Computed properties of Ca2Mg5Y (I4/mmm)

The starting structure is a calculated one from the Alexandria database (agm003479303).

Method
Structure relaxed by r2SCAN in our DFT code. Also run on that structure: the hybrid HSE06 (our DFT code). Relaxed separately: PBEsol (our DFT code) and the machine-learned potential PET-OMAD-S.

Computing times, on virtual CPUs of a shared AMD EPYC server
Method | k-points | One run
r2SCAN (our DFT code) | 8×8×8 | 71 s on 1 CPU
r2SCAN (VASP) | 8×8×8 | not given
PBEsol (our DFT code) | 8×8×8 | 47 s on 1 CPU
MGGAC (VASP) | 8×8×8 | not given
r2SCAN+D3(BJ)-ATM (our DFT code) | 8×8×8 | 29 s on 1 CPU
HSE06 (our DFT code) | 8×8×8 | 30 s on 16 CPUs
PET-OMAD-S | n/a | under 1 s on 1 CPU
One run is the wall time to compute the 8-atom cell from scratch, at fixed geometry with those k-points, plus any analysis of its bands, orbitals and charges, which differs between methods.

HSE06 tends to make a metal's bands too wide and its moments too large, so a GGA is often nearer to measurement. The density of states is a broadened average over interpolated bands, and can be 20% or more from the value at the Fermi level itself.

Structure
The crystal is tetragonal (I4/mmm). Its primitive cell in fractional coordinates:
a, b, c = 5.378, 5.378, 8.593 Å; α, β, γ = 71.76°, 71.76°, 90°
Mg 0.5 0.5 0
Mg 0.8856 0.3856 0.2288
Mg 0.1144 0.6144 0.7712
Mg 0.3856 0.8856 0.2288
Mg 0.6144 0.1144 0.7712
Ca 0.7458 0.7458 0.5083
Ca 0.2542 0.2542 0.4917
Y 0 0 0

Properties
Property | r2SCAN | HSE06 | PBEsol | PET-OMAD-S
Formation energy (eV/atom) | −0.068 | n/a | −0.069 | −0.066
Volume per atom (Å³) | 27.86 | n/a | 27.05 | 26.89
Bulk modulus (GPa) | n/a | n/a | 33 | 31
Density of states at E_F (states/eV per atom) | 0.68 | 0.60 | 0.74 | n/a
Shear modulus (GPa) | n/a | n/a | 17 | 16
Debye temperature from elasticity (K) | n/a | n/a | 309 | 297
Highest phonon at Γ (cm⁻¹) | n/a | n/a | 222 | 219

It has no band gap in r2SCAN. It has none in HSE06 either.

Stability
At 0 K, PBEsol finds no imaginary vibration at the zone centre.